Relaxed structures: SrO2

In SrO2, every O atom was replaced by S or Se. Each began in the structure of SrO2, and the atoms and the lattice relaxed within its symmetry.

SrO2 (Pnma), relaxed in PBEsol (VASP):
{"group": "Pnma", "cell": {"a": 8.201, "b": 4.873, "c": 5.145}, "sites": [["O", "4c", 0.1328, 0.25, 0.8536], ["O", "4c", 0.1337, 0.25, 0.1441], ["Sr", "4c", 0.1611, 0.75, 0.9991]]}

SrO2 (Pnma), relaxed in r2SCAN (VASP):
{"group": "Pnma", "cell": {"a": 8.362, "b": 4.905, "c": 5.102}, "sites": [["O", "4c", 0.1316, 0.25, 0.8494], ["O", "4c", 0.1336, 0.25, 0.1451], ["Sr", "4c", 0.1584, 0.75, 0.9979]]}

SrS2 (Pnma), relaxed in PBEsol (VASP) (doubtful):
{"group": "Pnma", "cell": {"a": 10.888, "b": 5.646, "c": 5.193}, "sites": [["S", "4c", 0.1222, 0.25, 0.7926], ["S", "4c", 0.1234, 0.25, 0.2026], ["Sr", "4c", 0.1369, 0.75, 0.9986]]}

SrS2 (Pnma), relaxed in r2SCAN (VASP):
{"group": "Pnma", "cell": {"a": 10.957, "b": 5.729, "c": 5.364}, "sites": [["S", "4c", 0.1231, 0.25, 0.7992], ["S", "4c", 0.1244, 0.25, 0.1947], ["Sr", "4c", 0.1378, 0.75, 0.998]]}

SrSe2 (Pnma), unstable to distortion according to a learned potential, relaxed in PBEsol (VASP) (doubtful: the k-mesh, or the interpolation on it, may be too coarse):
{"group": "Pnma", "cell": {"a": 11.608, "b": 5.717, "c": 5.13}, "sites": [["Se", "4c", 0.0917, 0.25, 0.6558], ["Se", "4c", 0.14, 0.25, 0.1663], ["Sr", "4c", 0.127, 0.75, 0.9275]]}

SrSe2 (Pnma), unstable to distortion according to a learned potential, relaxed in r2SCAN (VASP) (doubtful: the k-mesh, or the interpolation on it, may be too coarse):
{"group": "Pnma", "cell": {"a": 11.794, "b": 5.75, "c": 5.23}, "sites": [["Se", "4c", 0.0951, 0.25, 0.6596], ["Se", "4c", 0.1383, 0.25, 0.1931], ["Sr", "4c", 0.1279, 0.75, 0.9428]]}
